IrRhAl4 (I4/mmm)

IrRhAl4 was derived from IrCuAl4 (I422; itself made from Al2Cu by substitution) by replacing Cu by Rh.

The geometry is from PBE (GPAW, 550 eV cutoff) under symmetry constraints. Values from the machine-learned potential MACE-MPA-0 follow a separate relaxation.

Computing times, on virtual CPUs of a shared server
Method | k-points | One run
PBE (GPAW) | 9×9×9 | 1.7 min on 2 CPUs
MACE-MPA-0 | n/a | under 1 s on 1 CPU
One run is the wall time to compute the 6-atom cell from scratch, at fixed geometry with those k-points, plus any analysis of its bands, orbitals and charges, which differs between methods.

The density of states is a broadened average over interpolated bands, and can be 20% or more from the value at the Fermi level itself.

Property | Method and value
Formation energy (eV/atom) | PBE gives −0.659, MACE-MPA-0 gives −0.698
Volume per atom (Å³) | PBE gives 17.19, MACE-MPA-0 gives 16.93
Bulk modulus (GPa) | MACE-MPA-0 gives 147
Density of states at E_F (states/eV per atom) | PBE gives 0.37

It has no band gap in PBE, and the states at the Fermi level are mainly Ir d and Rh d.

At 0 K, MACE-MPA-0 finds no imaginary vibration in a supercell of 48 atoms.

The crystal is tetragonal (I4/mmm). Its primitive cell in extended XYZ format, in Å:
6
Lattice="-3.0279 3.0279 2.813 3.0279 -3.0279 2.813 3.0279 3.0279 -2.813" pbc="T T T"
Al 4.542 -1.514 1.407
Al 1.514 4.542 1.407
Al -1.514 1.514 1.407
Al 1.514 1.514 1.407
Rh 0 0 2.813
Ir 0 0 0